Relaxed structures: NaCaIrH6

One point defect at a time was put into NaCaIrH6: Na vacancy; Ir vacancy. The perfect cell has 72 atoms. Its lattice was held, and the atoms relaxed.

NaCaIrH6 (F-43m), relaxed in r2SCAN:
{"group": "F-43m", "cell": {"a": 7.175}, "sites": [["Ca", "4b", 0, 0, 0.5], ["H", "24g", 0.0177, 0.25, 0.75], ["Ir", "4d", 0.25, 0.25, 0.75], ["Na", "4a", 0, 0, 0]]}

NaCaIrH6 (F-43m), relaxed in PBEsol:
{"group": "F-43m", "cell": {"a": 7.128}, "sites": [["Ca", "4b", 0, 0, 0.5], ["H", "24g", 0.0153, 0.25, 0.75], ["Ir", "4d", 0.25, 0.25, 0.75], ["Na", "4a", 0, 0, 0]]}

NaCaIrH6 (F-43m), relaxed in r2SCAN+D3(BJ)-ATM:
{"group": "F-43m", "cell": {"a": 7.132}, "sites": [["Ca", "4b", 0, 0, 0.5], ["H", "24g", 0.0164, 0.25, 0.75], ["Ir", "4d", 0.25, 0.25, 0.75], ["Na", "4a", 0, 0, 0]]}

A neutral Na vacancy in NaCaIrH6 (F-43m), 72-atom cell, spin-polarized, relaxed in r2SCAN:
{"group": "F-43m", "cell": {"a": 14.35}, "sites": [["Ca", "4c", 0.25, 0.25, 0.25], ["Ca", "4d", 0.25, 0.25, 0.75], ["Ca", "24f", 0, 0, 0.2471], ["H", "48h", 0.0089, 0.125, 0.625], ["H", "48h", 0.0101, 0.129, 0.129], ["H", "48h", 0.1249, 0.1249, 0.7413], ["H", "48h", 0.1267, 0.1267, 0.2423], ["Ir", "16e", 0.1251, 0.1251, 0.6251], ["Ir", "16e", 0.126, 0.126, 0.126], ["Na", "4b", 0, 0, 0.5], ["Na", "24g", 0.0013, 0.25, 0.75]]}

A neutral Na vacancy in NaCaIrH6 (F-43m), 72-atom cell, spin-polarized, relaxed in PBEsol:
{"group": "F-43m", "cell": {"a": 14.256}, "sites": [["Ca", "4c", 0.25, 0.25, 0.25], ["Ca", "4d", 0.25, 0.25, 0.75], ["Ca", "24f", 0, 0, 0.247], ["H", "48h", 0.0078, 0.1251, 0.6251], ["H", "48h", 0.0087, 0.1288, 0.1288], ["H", "48h", 0.1248, 0.1248, 0.7425], ["H", "48h", 0.1266, 0.1266, 0.2433], ["Ir", "16e", 0.1251, 0.1251, 0.6251], ["Ir", "16e", 0.1258, 0.1258, 0.1258], ["Na", "4b", 0, 0, 0.5], ["Na", "24g", 0.001, 0.25, 0.75]]}

A neutral Na vacancy in NaCaIrH6 (F-43m), 72-atom cell, spin-polarized, relaxed in r2SCAN+D3(BJ)-ATM:
{"group": "F-43m", "cell": {"a": 14.263}, "sites": [["Ca", "4c", 0.25, 0.25, 0.25], ["Ca", "4d", 0.25, 0.25, 0.75], ["Ca", "24f", 0, 0, 0.2471], ["H", "48h", 0.0083, 0.125, 0.625], ["H", "48h", 0.0093, 0.1287, 0.1287], ["H", "48h", 0.1249, 0.1249, 0.7419], ["H", "48h", 0.1265, 0.1265, 0.2428], ["Ir", "16e", 0.1251, 0.1251, 0.6251], ["Ir", "16e", 0.1258, 0.1258, 0.1258], ["Na", "4b", 0, 0, 0.5], ["Na", "24g", 0.0012, 0.25, 0.75]]}

A neutral Ir vacancy in NaCaIrH6 (F-43m), 72-atom cell, spin-polarized, relaxed in r2SCAN:
{"group": "F-43m", "cell": {"a": 14.35}, "sites": [["Ca", "16e", 0.1252, 0.1252, 0.3748], ["Ca", "16e", 0.1265, 0.1265, 0.8735], ["H", "24f", 0, 0, 0.1339], ["H", "24f", 0, 0, 0.3662], ["H", "24g", 0.1338, 0.25, 0.25], ["H", "24g", 0.1758, 0.25, 0.75], ["H", "96i", 0.0008, 0.1164, 0.7501], ["Ir", "4c", 0.25, 0.25, 0.25], ["Ir", "24f", 0, 0, 0.25], ["Na", "16e", 0.1247, 0.1247, 0.1247], ["Na", "16e", 0.125, 0.125, 0.625]]}

A neutral Ir vacancy in NaCaIrH6 (F-43m), 72-atom cell, spin-polarized, relaxed in PBEsol:
{"group": "F-43m", "cell": {"a": 14.256}, "sites": [["Ca", "16e", 0.1251, 0.1251, 0.8749], ["Ca", "16e", 0.1253, 0.1253, 0.3747], ["H", "24f", 0, 0, 0.1323], ["H", "24f", 0, 0, 0.3672], ["H", "24g", 0.1325, 0.25, 0.25], ["H", "24g", 0.1779, 0.25, 0.75], ["H", "96i", 0.0007, 0.1177, 0.7502], ["Ir", "4c", 0.25, 0.25, 0.25], ["Ir", "24f", 0, 0, 0.2498], ["Na", "16e", 0.1248, 0.1248, 0.6248], ["Na", "16e", 0.1252, 0.1252, 0.1252]]}

A neutral Ir vacancy in NaCaIrH6 (F-43m), 72-atom cell, spin-polarized, relaxed in r2SCAN+D3(BJ)-ATM:
{"group": "F-43m", "cell": {"a": 14.263}, "sites": [["Ca", "16e", 0.1252, 0.1252, 0.3748], ["Ca", "16e", 0.1265, 0.1265, 0.8735], ["H", "24f", 0, 0, 0.1332], ["H", "24f", 0, 0, 0.3668], ["H", "24g", 0.1331, 0.25, 0.25], ["H", "24g", 0.1756, 0.25, 0.75], ["H", "96i", 0.0008, 0.1171, 0.7501], ["Ir", "4c", 0.25, 0.25, 0.25], ["Ir", "24f", 0, 0, 0.25], ["Na", "16e", 0.1247, 0.1247, 0.1247], ["Na", "16e", 0.1251, 0.1251, 0.6251]]}
